Relaxed structures: SnSe2

Films of SnSe2 were cut with (11-20) or (10-11) faces. Each has the bulk's composition, and bare surfaces. The in-plane lattice was held at the bulk's, and all atoms relaxed.

The (11-20) surface of SnSe2 (P6222), 10.0 Å film, relaxed in PBE (GPAW):
24
Lattice="8.0145 0 0 0 12.9317 0 0 0 20.663" pbc="T T F"
Se 4.403 1.564 6.459
Se 6.283 11.368 6.459
Sn 3.194 3.838 6.736
Sn 7.492 9.094 6.736
Se 4.189 6.389 6.95
Se 6.497 6.543 6.95
Sn 5.343 0 8.318
Se 1.524 4.58 8.592
Se 1.147 8.352 8.592
Se 6.865 0.942 10.211
Se 3.821 11.989 10.211
Sn 0.122 3.233 10.331
Sn 2.549 9.699 10.331
Se 6.865 5.523 10.452
Se 3.821 7.408 10.452
Se 1.524 1.886 12.071
Se 1.147 11.046 12.071
Sn 5.343 6.466 12.345
Se 4.189 0.077 13.713
Se 6.497 12.855 13.713
Sn 3.194 2.628 13.927
Sn 7.492 10.304 13.927
Se 4.403 4.902 14.204
Se 6.283 8.03 14.204

The (10-11) surface of SnSe2 (P6222), 10.1 Å film, relaxed in PBE (GPAW) (doubtful: the cells may differ in a second way, such as a distortion that only some of them made, so their differences needn't come from the stated change):
18
Lattice="7.4661 0 0 -3.7331 10.2976 0 0 0 21.321" pbc="T T F"
Se -1.404 4.655 6.796
Se 1.107 8.052 7.283
Se 0.368 0.321 7.848
Sn -0.428 6.213 8.333
Se 4.304 1.92 8.526
Sn 1.786 9.934 8.932
Sn 1.834 1.82 9.311
Se 1.674 4.532 9.412
Se -1.775 7.563 10.098
Se 1.958 8.792 11.223
Se 1.674 1.525 11.909
Sn 1.834 4.238 12.01
Sn -1.947 6.421 12.389
Se 4.304 4.138 12.795
Sn 3.305 10.143 12.988
Se 0.368 5.737 13.473
Se -2.626 8.303 14.038
Se 6.063 1.403 14.525
